Crystal record: Cd4Zn6TeS3Se6 (Pm)

Cd4Zn6TeS3Se6 was built from Cd2Zn3S2Se3 (R3m; itself made from ZnSe by substitution) by replacing 25% of the S by Te in an ordered pattern.

Structure relaxed by PBEsol in the program VASP. Also run on that structure: the hybrid HSE06 (VASP). Relaxed separately: the machine-learned potential PET-OMat-S.

Computing times, on virtual CPUs of a shared AMD EPYC server
Method | k-points | One run
PBEsol (VASP) | 5×3×1 | 5.3 min on 2 CPUs
r2SCAN (VASP) | 5×3×1 | 3 min on 12 CPUs
HSE06 (VASP) | 3×2×1 | 4.6 min on 16 CPUs
PET-OMat-S | n/a | under 1 s on 1 CPU
One run is the wall time to compute the 20-atom cell from scratch, at fixed geometry with those k-points, plus any analysis of its bands, orbitals and charges, which differs between methods.

Spin-orbit coupling is left out of the properties listed below, though the crystal holds Te. The formation energy's elemental references include the S8 molecule.

The crystal is monoclinic (Pm). Its primitive cell in fractional coordinates:
a, b, c = 4.088, 7.059, 16.897 Å; α, β, γ = 97.89°, 90°, 90°
Te 0.5 0.152 0.9538
S 0 0.6508 0.9568
S 0 0.2544 0.7416
S 0.5 0.7412 0.746
Zn 0 0.9775 0.0052
Zn 0.5 0.5224 0.0012
Zn 0 0.2052 0.6038
Zn 0.5 0.698 0.6074
Zn 0.5 0.8993 0.198
Zn 0 0.3983 0.1903
Se 0 0.8531 0.5627
Se 0.5 0.3531 0.5569
Se 0.5 0.9451 0.3427
Se 0 0.4481 0.3362
Se 0 0.0466 0.1509
Se 0.5 0.5544 0.1469
Cd 0.5 0.0957 0.7888
Cd 0 0.6022 0.8042
Cd 0 0.7991 0.4063
Cd 0.5 0.3034 0.4003

At 0 K, PET-OMat-S finds no imaginary vibration in a supercell of 40 atoms. Its PBEsol energy of mixing from Cd2Zn3S2Se3 and Cd2Zn3Te2Se3 in the R3m structure is −7 meV/atom.

Method | Band gap (eV) | Formation energy (eV/atom) | Volume per atom (Å³) | Bulk modulus (GPa)
PBEsol | 0.72 | −0.602 | 24.15 | n/a
HSE06 | 1.87 | n/a | n/a | n/a
PET-OMat-S | n/a | −0.649 | 25.52 | 51

In PBEsol the gap is direct in this ordered cell; the valence edge is mainly Se p and Te p; the conduction edge is mainly Zn s, Se s and Cd s.